Relaxed structures: NbWS2Te2

In a sheet of NbWS2Te2, one S atom in 12 (next to 2 Nb and 1 W) was replaced by P, Cl or Se. All runs used one cell of 36 atoms, in which the atoms and the in-plane lattice relaxed.

A sheet of NbWS2Te2, relaxed in HSE06:
36
Lattice="-5.8765 10.1379 0 -5.8765 -10.1379 0 0 0 17.0355" pbc="T T F"
Te -4.416 -6.759 6.556
Te -4.416 -3.379 6.556
Te -10.292 0 6.556
Te -4.416 0 6.556
Te -4.416 3.379 6.556
Te -4.416 6.759 6.556
S -7.435 -5.069 7.156
S -7.435 -1.69 7.156
S -1.558 -1.69 7.156
S -7.435 1.69 7.156
S -1.558 1.69 7.156
S -7.435 5.069 7.156
W -8.411 -3.379 8.55
W -2.534 -3.379 8.55
W -8.411 0 8.55
W -2.534 0 8.55
W -8.411 3.379 8.55
W -2.534 3.379 8.55
Nb -5.423 -8.448 8.557
Nb -5.423 -5.069 8.557
Nb -5.423 -1.69 8.557
Nb -5.423 1.69 8.557
Nb -5.423 5.069 8.557
Nb -5.423 8.448 8.557
S -4.454 -6.759 9.973
S -4.454 -3.379 9.973
S -10.33 0 9.973
S -4.454 0 9.973
S -4.454 3.379 9.973
S -4.454 6.759 9.973
Te -7.427 -5.069 10.482
Te -7.427 -1.69 10.482
Te -1.55 -1.69 10.482
Te -7.427 1.69 10.482
Te -1.55 1.69 10.482
Te -7.427 5.069 10.482

P substituting for S (next to 2 Nb and 1 W) in a sheet of NbWS2Te2, 1 in 12, relaxed in r2SCAN (doubtful: the cells may differ in a second way, such as a distortion that only some of them made, so their differences needn't come from the stated change):
36
Lattice="-5.9169 10.3156 0 -5.9169 -10.3156 0 0 0 17.0355" pbc="T T F"
Te -4.454 -6.855 6.52
Te -4.464 0 6.538
Te -4.454 6.855 6.52
Te -4.434 -3.436 6.583
Te -10.363 0 6.589
Te -4.434 3.436 6.583
S -7.475 -5.155 7.159
S -7.49 -1.775 7.168
S -1.58 -1.7 7.162
S -1.58 1.7 7.162
S -7.49 1.775 7.168
S -7.475 5.155 7.159
W -2.517 -3.443 8.548
W -8.396 0 8.514
W -2.517 3.443 8.548
Nb -5.46 -8.514 8.557
Nb -5.436 -5.202 8.559
W -8.509 -3.481 8.57
Nb -5.453 -1.677 8.552
W -2.578 0 8.578
Nb -5.453 1.677 8.552
W -8.509 3.481 8.57
Nb -5.436 5.202 8.559
Nb -5.46 8.514 8.557
P -10.403 0 9.819
S -4.478 -3.431 9.935
S -4.478 3.431 9.935
S -4.481 -6.848 10.035
S -4.491 0 10.018
S -4.481 6.848 10.035
Te -7.48 -5.159 10.488
Te -7.509 -1.749 10.47
Te -1.576 -1.705 10.487
Te -7.509 1.749 10.47
Te -1.576 1.705 10.487
Te -7.48 5.159 10.488

P substituting for S (next to 2 Nb and 1 W) in a sheet of NbWS2Te2, 1 in 12, relaxed in PBEsol (doubtful: the cells may differ in a second way, such as a distortion that only some of them made, so their differences needn't come from the stated change):
36
Lattice="-5.8258 9.978 0 -5.8258 -9.978 0 0 0 17.0355" pbc="T T F"
Te -4.371 -6.607 6.502
Te -4.357 -3.308 6.55
Te -4.386 0 6.504
Te -4.357 3.308 6.55
Te -4.371 6.607 6.502
Te -10.198 0 6.573
S -7.363 -4.997 7.114
S -7.372 -1.716 7.118
S -1.56 -1.644 7.128
S -1.56 1.644 7.128
S -7.372 1.716 7.118
S -7.363 4.997 7.114
W -2.491 -3.321 8.544
W -8.262 0 8.505
W -2.491 3.321 8.544
Nb -5.387 -8.216 8.557
Nb -5.382 -4.991 8.567
W -8.367 -3.368 8.557
Nb -5.395 -1.613 8.56
W -2.557 0 8.572
Nb -5.395 1.613 8.56
W -8.367 3.368 8.557
Nb -5.382 4.991 8.567
Nb -5.387 8.216 8.557
P -10.241 0 9.836
S -4.411 -3.298 10.009
S -4.411 3.298 10.009
S -4.409 -6.597 10.062
S -4.434 0 10.087
S -4.409 6.597 10.062
Te -7.348 -5 10.515
Te -7.368 -1.695 10.494
Te -1.537 -1.652 10.506
Te -7.368 1.695 10.494
Te -1.537 1.652 10.506
Te -7.348 5 10.515

P substituting for S (next to 2 Nb and 1 W) in a sheet of NbWS2Te2, 1 in 12, relaxed in HSE06 (doubtful: the cells may differ in a second way, such as a distortion that only some of them made, so their differences needn't come from the stated change):
36
Lattice="-5.8555 10.1835 0 -5.8555 -10.1835 0 0 0 17.0355" pbc="T T F"
Te -4.418 -6.772 6.506
Te -4.424 0 6.525
Te -4.418 6.772 6.506
Te -4.382 -3.383 6.607
Te -10.252 0 6.599
Te -4.382 3.383 6.607
S -7.402 -5.082 7.145
S -7.405 -1.763 7.148
S -1.561 -1.663 7.141
S -1.561 1.663 7.141
S -7.405 1.763 7.148
S -7.402 5.082 7.145
W -2.474 -3.385 8.54
W -8.302 0 8.509
W -2.474 3.385 8.54
Nb -5.409 -8.395 8.56
Nb -5.362 -5.174 8.555
W -8.452 -3.433 8.577
Nb -5.387 -1.621 8.557
W -2.571 0 8.585
Nb -5.387 1.621 8.557
W -8.452 3.433 8.577
Nb -5.362 5.174 8.555
Nb -5.409 8.395 8.56
P -10.293 0 9.818
S -4.435 -3.39 9.943
S -4.435 3.39 9.943
S -4.445 -6.762 10.081
S -4.45 0 10.08
S -4.445 6.762 10.081
Te -7.398 -5.092 10.465
Te -7.421 -1.73 10.456
Te -1.556 -1.676 10.485
Te -7.421 1.73 10.456
Te -1.556 1.676 10.485
Te -7.398 5.092 10.465

Cl substituting for S (next to 2 Nb and 1 W) in a sheet of NbWS2Te2, 1 in 12, relaxed in r2SCAN:
36
Lattice="-5.9223 10.2167 0 -5.9223 -10.2167 0 0 0 17.0355" pbc="T T F"
Te -4.472 -6.852 6.538
Te -4.439 0 6.543
Te -4.472 6.852 6.538
Te -4.448 -3.432 6.568
Te -10.369 0 6.586
Te -4.448 3.432 6.568
S -1.579 -1.715 7.117
S -1.579 1.715 7.117
S -7.495 -5.078 7.162
S -7.484 -1.696 7.155
S -7.484 1.696 7.155
S -7.495 5.078 7.162
Nb -5.538 -8.518 8.543
W -2.528 -3.424 8.534
Nb -5.446 -1.692 8.549
W -2.519 0 8.525
Nb -5.446 1.692 8.549
W -2.528 3.424 8.534
Nb -5.538 8.518 8.543
Nb -5.455 -5.186 8.554
W -8.505 -3.378 8.565
W -8.427 0 8.56
W -8.505 3.378 8.565
Nb -5.455 5.186 8.554
S -4.479 -3.437 9.937
S -4.479 3.437 9.937
S -4.497 -6.864 10.013
S -4.447 0 9.958
S -4.497 6.864 10.013
Cl -10.395 0 10.061
Te -7.492 -5.091 10.478
Te -7.467 -1.708 10.492
Te -1.586 -1.707 10.499
Te -7.467 1.708 10.492
Te -1.586 1.707 10.499
Te -7.492 5.091 10.478

Cl substituting for S (next to 2 Nb and 1 W) in a sheet of NbWS2Te2, 1 in 12, relaxed in PBEsol:
36
Lattice="-5.8066 9.846 0 -5.8066 -9.846 0 0 0 17.0355" pbc="T T F"
Te -4.375 -6.584 6.507
Te -4.347 -3.285 6.538
Te -4.359 0 6.492
Te -4.347 3.285 6.538
Te -4.375 6.584 6.507
Te -10.151 0 6.565
S -7.347 -4.899 7.097
S -7.339 -1.642 7.09
S -1.542 -1.64 7.071
S -7.339 1.642 7.09
S -1.542 1.64 7.071
S -7.347 4.899 7.097
W -2.472 -3.287 8.525
W -8.25 0 8.54
W -2.51 0 8.531
W -2.472 3.287 8.525
Nb -5.427 -8.178 8.558
Nb -5.367 -4.974 8.562
W -8.346 -3.266 8.552
Nb -5.374 -1.602 8.559
Nb -5.374 1.602 8.559
W -8.346 3.266 8.552
Nb -5.367 4.974 8.562
Nb -5.427 8.178 8.558
S -4.388 -3.288 10.011
S -4.388 3.288 10.011
S -4.409 -6.581 10.079
Cl -10.187 0 10.062
S -4.383 0 10.066
S -4.409 6.581 10.079
Te -7.327 -4.913 10.503
Te -7.305 -1.654 10.52
Te -1.551 -1.639 10.524
Te -1.551 1.639 10.524
Te -7.305 1.654 10.52
Te -7.327 4.913 10.503

Cl substituting for S (next to 2 Nb and 1 W) in a sheet of NbWS2Te2, 1 in 12, relaxed in HSE06 (doubtful: the cells may differ in a second way, such as a distortion that only some of them made, so their differences needn't come from the stated change):
36
Lattice="-5.8528 10.0514 0 -5.8528 -10.0514 0 0 0 17.0355" pbc="T T F"
Te -4.437 -6.758 6.512
Te -4.397 0 6.522
Te -4.437 6.758 6.512
Te -4.383 -3.383 6.593
Te -10.242 0 6.595
Te -4.383 3.383 6.593
S -7.405 -4.985 7.141
S -7.394 -1.688 7.122
S -1.558 -1.667 7.087
S -7.394 1.688 7.122
S -1.558 1.667 7.087
S -7.405 4.985 7.141
W -2.472 -3.357 8.529
Nb -5.378 -1.624 8.54
W -8.309 0 8.545
W -2.513 0 8.539
Nb -5.378 1.624 8.54
W -2.472 3.357 8.529
Nb -5.495 -8.376 8.56
Nb -5.357 -5.165 8.552
W -8.444 -3.33 8.575
W -8.444 3.33 8.575
Nb -5.357 5.165 8.552
Nb -5.495 8.376 8.56
S -4.43 -3.382 9.942
S -4.43 3.382 9.942
S -4.406 0 10.028
S -4.455 -6.763 10.086
Cl -10.261 0 10.063
S -4.455 6.763 10.086
Te -7.395 -5.008 10.451
Te -7.365 -1.688 10.477
Te -1.577 -1.668 10.508
Te -7.365 1.688 10.477
Te -1.577 1.668 10.508
Te -7.395 5.008 10.451

Se substituting for S (next to 2 Nb and 1 W) in a sheet of NbWS2Te2, 1 in 12, relaxed in r2SCAN:
36
Lattice="-5.9361 10.2755 0 -5.9361 -10.2755 0 0 0 17.0355" pbc="T T F"
Te -4.472 -6.853 6.524
Te -4.478 0 6.524
Te -4.472 6.853 6.524
Te -4.454 -3.439 6.557
Te -10.397 0 6.633
Te -4.454 3.439 6.557
S -7.508 -5.117 7.149
S -7.508 5.117 7.149
S -7.512 -1.733 7.166
S -1.584 -1.703 7.153
S -7.512 1.733 7.166
S -1.584 1.703 7.153
Nb -5.475 -5.194 8.541
W -2.528 -3.442 8.527
Nb -5.46 -1.699 8.536
W -2.602 0 8.548
Nb -5.46 1.699 8.536
W -2.528 3.442 8.527
Nb -5.475 5.194 8.541
Nb -5.499 -8.496 8.555
W -8.524 -3.438 8.562
W -8.429 0 8.554
W -8.524 3.438 8.562
Nb -5.499 8.496 8.555
S -4.486 -3.444 9.924
S -4.486 3.444 9.924
S -4.493 -6.847 10.016
S -4.505 0 9.977
S -4.493 6.847 10.016
Se -10.43 0 10.135
Te -7.502 -5.131 10.479
Te -7.485 -1.732 10.476
Te -1.594 -1.713 10.472
Te -7.485 1.732 10.476
Te -1.594 1.713 10.472
Te -7.502 5.131 10.479

Se substituting for S (next to 2 Nb and 1 W) in a sheet of NbWS2Te2, 1 in 12, relaxed in PBEsol:
36
Lattice="-5.8404 9.9291 0 -5.8404 -9.9291 0 0 0 17.0355" pbc="T T F"
Te -4.385 -6.631 6.513
Te -4.376 -3.326 6.522
Te -4.384 0 6.508
Te -4.376 3.326 6.522
Te -4.385 6.631 6.513
Te -10.219 0 6.573
S -7.388 -4.955 7.107
S -7.39 -1.665 7.121
S -1.554 -1.653 7.101
S -7.39 1.665 7.121
S -1.554 1.653 7.101
S -7.388 4.955 7.107
W -8.377 -3.315 8.547
W -2.506 -3.317 8.525
Nb -5.393 -1.656 8.544
W -2.532 0 8.528
Nb -5.393 1.656 8.544
W -8.377 3.315 8.547
W -2.506 3.317 8.525
Nb -5.439 -8.255 8.567
Nb -5.405 -5.009 8.551
W -8.319 0 8.55
Nb -5.405 5.009 8.551
Nb -5.439 8.255 8.567
S -4.426 -6.629 10.045
S -4.42 -3.33 9.985
S -4.425 0 9.999
S -4.42 3.33 9.985
S -4.426 6.629 10.045
Se -10.264 0 10.211
Te -7.368 -4.962 10.501
Te -7.348 -1.667 10.501
Te -1.554 -1.658 10.506
Te -7.348 1.667 10.501
Te -1.554 1.658 10.506
Te -7.368 4.962 10.501

Se substituting for S (next to 2 Nb and 1 W) in a sheet of NbWS2Te2, 1 in 12, relaxed in HSE06 (doubtful: the cells may differ in a second way, such as a distortion that only some of them made, so their differences needn't come from the stated change):
36
Lattice="-5.8589 10.2625 0 -5.8589 -10.2625 0 0 0 17.0355" pbc="T T F"
Te -4.442 -6.842 6.525
Te -4.441 0 6.517
Te -4.442 6.842 6.525
Te -4.403 -3.425 6.6
Te -4.403 3.425 6.6
Te -10.261 0 6.67
S -7.409 -5.092 7.138
S -1.554 -1.681 7.142
S -1.554 1.681 7.142
S -7.409 5.092 7.138
S -7.409 -1.746 7.151
S -7.409 1.746 7.151
Nb -5.377 -5.206 8.538
W -2.478 -3.435 8.524
Nb -5.363 -1.646 8.536
W -8.295 0 8.55
Nb -5.363 1.646 8.536
W -2.478 3.435 8.524
Nb -5.377 5.206 8.538
Nb -5.39 -8.447 8.554
W -8.452 -3.427 8.574
W -2.607 0 8.562
W -8.452 3.427 8.574
Nb -5.39 8.447 8.554
S -4.431 -3.425 9.914
S -4.431 3.425 9.914
S -4.448 0 10.044
S -4.445 -6.829 10.061
Se -10.291 0 10.114
S -4.445 6.829 10.061
Te -7.415 -5.119 10.446
Te -7.394 -1.737 10.448
Te -1.577 -1.706 10.44
Te -7.394 1.737 10.448
Te -1.577 1.706 10.44
Te -7.415 5.119 10.446
